Relaxed structures: Cd6S3Se2Te

In Cd6S3Se2Te, every Cd atom was replaced by Mg, Zn or Hg. Each began in the structure of Cd6S3Se2Te, and the atoms and the lattice relaxed within its symmetry.

Hg6S3Se2Te (P3m1), held on the lattice of Cd6S3Se2Te, relaxed in PBE (VASP):
{"group": "P3m1", "cell": {"a": 4.337, "c": 21.305}, "sites": [["Hg", "1a", 0, 0, 0.1536], ["Hg", "1a", 0, 0, 0.5135], ["Hg", "1a", 0, 0, 0.8408], ["Hg", "1b", "1/3", "2/3", 0.3224], ["Hg", "1b", "1/3", "2/3", 0.6706], ["Hg", "1b", "1/3", "2/3", 0.9973], ["S", "1a", 0, 0, 0.0329], ["S", "1b", "1/3", "2/3", 0.5492], ["S", "1b", "1/3", "2/3", 0.8759], ["Se", "1a", 0, 0, 0.7143], ["Se", "1b", "1/3", "2/3", 0.198], ["Te", "1a", 0, 0, 0.3797]]}
